Computed properties of HgMg3STe3 (R3m)

This crystal was modelled from HgZn3STe3 (R3m; itself made from ZnTe by substitution) by replacing Zn by Mg.

VASP relaxed the cell in HSE06, with PBE PAW potentials (Mg, S, Te_GW, Hg), a 450 eV cutoff, Gaussian smearing of 0.02 eV, 25% exact exchange screened at 0.2 1/Å, and energies, forces and stresses corrected to twice the k-points along each axis by r2SCAN's change. A copy was also relaxed with r2SCAN (VASP) and the machine-learned potential MACE-MPA-0.

Computing times, on virtual CPUs of a shared AMD EPYC server
Method | k-points | One run
HSE06 (VASP) | 4×4×4 | 6.5 min on 16 CPUs
r2SCAN (VASP) | 7×7×7 | 6 min on 4 CPUs
MACE-MPA-0 | n/a | under 1 s on 1 CPU
One run is the wall time to compute the 8-atom cell from scratch, at fixed geometry with those k-points, plus any analysis of its bands, orbitals and charges, which differs between methods. Semilocal runs correct the energies, forces and stresses of HSE06 (VASP) for a coarse k-mesh, and a single run's time leaves them out.

Spin-orbit coupling is left out of the properties listed below, though the crystal holds Hg and Te. The formation energy's elemental references include the S8 molecule. The HSE06 k-mesh is coarse, which can put its gap about 0.05 eV off.

The crystal is trigonal (R3m). Its primitive cell in extended XYZ format, in Å:
8
Lattice="-2.2263 3.8561 0 -2.2263 -3.8561 0 2.2263 1.2854 14.5168" pbc="T T T"
S 0 0 2.706
Mg -2.226 -1.285 2.131
Mg 0 0 5.146
Mg -2.226 1.285 8.967
Te -2.226 1.285 6.169
Te 0 2.571 9.951
Te 0 0 13.856
Hg 0 2.571 12.769

At 0 K, MACE-MPA-0 finds no imaginary vibration in a supercell of 32 atoms.

Method | Band gap (eV) | Formation energy (eV/atom) | Volume per atom (Å³) | Bulk modulus (GPa)
HSE06 | 1.30 | −0.911 | 31.16 | n/a
r2SCAN | 0.96 | −0.926 | 31.20 | n/a
MACE-MPA-0 | n/a | −0.786 | 32.37 | 37

In HSE06 the gap is direct; the valence edge is mainly Te p; the conduction edge is mainly Te s and Hg s. PBEsol in the program VASP disagrees on the band gap, giving 0.49 eV.